Relaxed structures: PtAsF

A uniaxial stress strained a sheet of PtAsF in its plane, at right angles to a shortest lattice vector. Positive strain is tensile. The atoms and the rest of the lattice relaxed, so that the only stress is the imposed one.

A sheet of PtAsF, relaxed in PBEsol (GPAW):
3
Lattice="0 3.4088 0 -2.9521 -1.7044 0 0 0 15.729" pbc="T T F"
F 0 0 6.608
Pt -1.968 0 7.804
As -0.984 1.704 9.161

A sheet of PtAsF, relaxed in r2SCAN (VASP):
3
Lattice="0 3.4301 0 -2.9706 -1.7151 0 0 0 15.729" pbc="T T F"
F 0 0 6.615
Pt -1.98 0 7.807
As -0.99 1.715 9.151

A sheet of PtAsF, relaxed in LDA (SIESTA):
3
Lattice="0 3.3843 0 -2.9309 -1.6922 0 0 0 15.729" pbc="T T F"
F 0 0 6.62
Pt -1.954 0 7.788
As -0.977 1.692 9.165

A sheet of PtAsF, +0.75% uniaxial strain in its plane, at right angles to a shortest lattice vector, relaxed in PBEsol (GPAW):
3
Lattice="0 3.3985 0 -2.9744 -1.6993 0 0 0 15.729" pbc="T T F"
F -0.009 0 6.613
Pt -1.982 0 7.804
As -0.983 1.699 9.156

A sheet of PtAsF, +0.75% uniaxial strain in its plane, at right angles to a shortest lattice vector, relaxed in LDA (SIESTA):
3
Lattice="0 3.3737 0 -2.9526 -1.6868 0 0 0 15.729" pbc="T T F"
F -0.009 0 6.625
Pt -1.968 0 7.787
As -0.976 1.687 9.161

A sheet of PtAsF, +1.5% uniaxial strain in its plane, at right angles to a shortest lattice vector, relaxed in PBEsol (GPAW):
3
Lattice="0 3.3884 0 -2.9965 -1.6942 0 0 0 15.729" pbc="T T F"
F -0.017 0 6.618
Pt -1.996 0 7.803
As -0.983 1.694 9.151

A sheet of PtAsF, +1.5% uniaxial strain in its plane, at right angles to a shortest lattice vector, relaxed in LDA (SIESTA):
3
Lattice="0 3.3633 0 -2.9746 -1.6817 0 0 0 15.729" pbc="T T F"
F -0.02 0 6.63
Pt -1.981 0 7.787
As -0.974 1.682 9.156

A sheet of PtAsF, +3% uniaxial strain in its plane, at right angles to a shortest lattice vector, relaxed in PBEsol (GPAW):
3
Lattice="0 3.369 0 -3.0408 -1.6845 0 0 0 15.729" pbc="T T F"
F -0.036 0 6.629
Pt -2.024 0 7.802
As -0.981 1.684 9.142

A sheet of PtAsF, +3% uniaxial strain in its plane, at right angles to a shortest lattice vector, relaxed in r2SCAN (VASP):
3
Lattice="0 3.3936 0 -3.06 -1.6968 0 0 0 15.729" pbc="T T F"
F -0.032 0 6.636
Pt -2.037 0 7.805
As -0.992 1.697 9.132

A sheet of PtAsF, +3% uniaxial strain in its plane, at right angles to a shortest lattice vector, relaxed in LDA (SIESTA):
3
Lattice="0 3.3421 0 -3.0186 -1.6711 0 0 0 15.729" pbc="T T F"
F -0.037 0 6.641
Pt -2.009 0 7.786
As -0.972 1.671 9.146

A sheet of PtAsF, +3% uniaxial strain in its plane, at right angles to a shortest lattice vector, other dimensions held, relaxed in PBEsol (GPAW):
3
Lattice="0 3.409 0 -3.0408 -1.7045 0 0 0 15.729" pbc="T T F"
F -0.025 0 6.643
Pt -2.025 0 7.801
As -0.991 1.704 9.129

A sheet of PtAsF, +3% uniaxial strain in its plane, at right angles to a shortest lattice vector, other dimensions held, relaxed in LDA (SIESTA):
3
Lattice="0 3.384 0 -3.0186 -1.692 0 0 0 15.729" pbc="T T F"
F -0.026 0 6.656
Pt -2.01 0 7.784
As -0.983 1.692 9.132
